Trigonal Zr2VCu3 from first principles

Zr2VCu3 was built from Zr2VCo3 (R-3m) by replacing Co by Cu.

The geometry is from r2SCAN (our DFT code, 500 eV cutoff) under symmetry constraints. Single-point runs followed with PBEsol+SOC (VASP). Values from the hybrid HSE06 (our DFT code) and PBEsol (our DFT code) follow a separate relaxation.

Computing times, on virtual CPUs of a shared AMD EPYC server
Method | k-points | One run
r2SCAN (our DFT code) | 10×10×10 | 1.9 min on 2 CPUs
PBEsol (our DFT code) | 10×10×10 | 72 s on 1 CPU
PBEsol+SOC (VASP) | 10×10×10 | not given
MVS (VASP) | 10×10×10 | not given
LAK (VASP) | 10×10×10 | not given
HSE06 (our DFT code) | 8×8×8 | 57 s on 12 CPUs
One run is the wall time to compute the 6-atom cell from scratch, at fixed geometry with those k-points, plus any analysis of its bands, orbitals and charges, which differs between methods.

r2SCAN tends to overstate a metal's moments. HSE06 tends to make a metal's bands too wide and its moments too large, so a GGA is often nearer to measurement. The density of states is a broadened average over interpolated bands, and can be 20% or more from the value at the Fermi level itself. The spins were started parallel, and another order may lie lower.

The crystal is trigonal (R-3m). Its primitive cell in POSCAR format:
Zr2VCu3
1.0
2.5261 1.4584 4.2528
-2.5261 1.4584 4.2528
0 -2.9169 4.2528
V Cu Zr
1 3 2
Direct
0 0 0
0 0 0.5
0.5 0 0
0 0.5 0
0.3704 0.3704 0.3704
0.6296 0.6296 0.6296

At 0 K, PBEsol finds no imaginary vibration at the zone centre, though the machine-learned potential PET-OMat-S finds it unstable, with imaginary vibration in a supercell of 48 atoms (down to 57i cm⁻¹).

Property | r2SCAN | HSE06 | PBEsol | PBEsol+SOC
Formation energy (eV/atom) | −0.064 | −0.069 | −0.048 | n/a
Spin moment per atom (μB) | 0.18 | 0.16 | 0.16 | 0.19
Volume per atom (Å³) | 15.67 | 16.20 | 14.99 | n/a
Bulk modulus (GPa) | 115 | 105 | 138 | n/a
Density of states within 0.4 eV of E_F (states/eV per atom) | 0.97 | 0.66 | 1.09 | 1.14
Shear modulus (GPa) | 44 | 31 | 54 | n/a
Debye temperature from elasticity (K) | 324 | 275 | 356 | n/a

It has no band gap in r2SCAN, and the states at the Fermi level are mainly Zr d and V d. It has none in HSE06 either.